SrNdCoO4 (Cmcm)

The starting structure is Materials Project mp-1218146.

Method
VASP relaxed the atoms and the lattice in PBE+U, with PBE PAW potentials (O, Co, Sr_sv, Nd_3), a 520 eV cutoff, Gaussian smearing of 0.05 eV, U = 3.32 eV on Co d and 5×5×4 k-points along the computed cell's own vectors. r2SCAN was run once at that geometry, with no U, from the same starting spins. The spins are collinear and spin–orbit coupling is left out, so no moment has an orbital part. An atom's moment is the part within a sphere round it, so the atoms' moments needn't add up to the cell's. In a test, such moments on V to Ni lay typically 0.2 to 0.4 μB from measured ordered moments. In a test, a search of spin orders like the one below ended with antiparallel spins for three in four known antiferromagnets, and with parallel ones for seven in eight ferromagnets.

Computing times, on virtual CPUs of a shared Intel Xeon server
Method | k-points | Work | Runs | Total CPU time
PBE+U (VASP) | 5×5×4 | 1 cell of 14 atoms, relaxed | 23 | 13 h
r2SCAN (VASP) | 5×5×4 | 1 cell of 14 atoms, fixed geometry | 1 | 55 min
A total includes any relaxation, mostly from another method's geometry, and further runs for band edges, spin states, other properties or references, whose cells and meshes can differ.

The 4f electrons of Nd are frozen in the core, as in Nd³⁺, so no computed moment includes theirs. By Hund's rules the free ion has 3.27 μB, from spin and orbit together, and a crystal's field can lower that. The PBE+U formation energy is against the pure elements, each relaxed by the same method but with no U on Co. It includes the fitted corrections of Wang et al. (2021) that the Materials Project uses: −0.687 eV for each O and −1.638 eV for each Co. In a test on known compounds, such values lay typically 0.05 eV per atom from measured enthalpies, and over 0.18 in one case of ten. It doesn't show whether the crystal is stable against other compounds.

Structure
The crystal is orthorhombic (Cmcm). Its 14-atom cell in JSON:
{"lattice_angstrom": [[2.7296, -6.3538, 0.0], [2.7296, 6.3538, 0.0], [0.0, 0.0, 5.3487]], "species": ["O", "O", "O", "O", "O", "O", "O", "O", "Co", "Co", "Sr", "Sr", "Nd", "Nd"], "fractional": [[0.9289, 0.0711, 0.75], [0.4132, 0.5868, 0.25], [0.0711, 0.9289, 0.25], [0.5868, 0.4132, 0.75], [0.0, 0.5, 0.5], [0.5, 0.0, 0.0], [0.0, 0.5, 0.0], [0.5, 0.0, 0.5], [0.2542, 0.7458, 0.25], [0.7458, 0.2542, 0.75], [0.6044, 0.3956, 0.25], [0.3956, 0.6044, 0.75], [0.1117, 0.8883, 0.75], [0.8883, 0.1117, 0.25]]}

Spin moments in μB, without the 4f electrons of Nd, in the same order of atoms:
PBE+U: −0.06 0.13 0.06 −0.13 0.00 0.00 0.00 0.00 2.93 −2.93 0.01 −0.01 0.00 0.00
r2SCAN: 0.05 −0.15 −0.05 0.15 0.00 0.00 0.00 0.00 −2.78 2.79 −0.01 0.01 0.01 −0.01

Results
Property | Method and value
Net spin moment of the 14-atom cell, without the 4f electrons of Nd | PBE+U gives 0.00 μB, r2SCAN gives 0.04 μB
Formation energy | PBE+U gives −2.718 eV/atom
Volume | PBE+U gives 13.25 Å³ per atom

In PBE+U the state given has antiparallel spins that cancel, and a gap at the computed k-points. Its spins started with sizes of 4 μB on Co. The crystal was first relaxed from a start with parallel spins, and two other patterns of signs were then tried at that geometry. The lower lay 26 meV per atom of Co below the first state, so it was relaxed in its turn and is the one given. The first had parallel spins, with a net moment of 4.00 μB for this cell. An order that wasn't tried may lie lower. The same was done from low starting moments on Co, which ended 2 meV per atom higher, with no moment on Co. The relaxation kept the symmetry of the atoms and their starting spins. Any distortions of under 0.02 Å were then averaged out.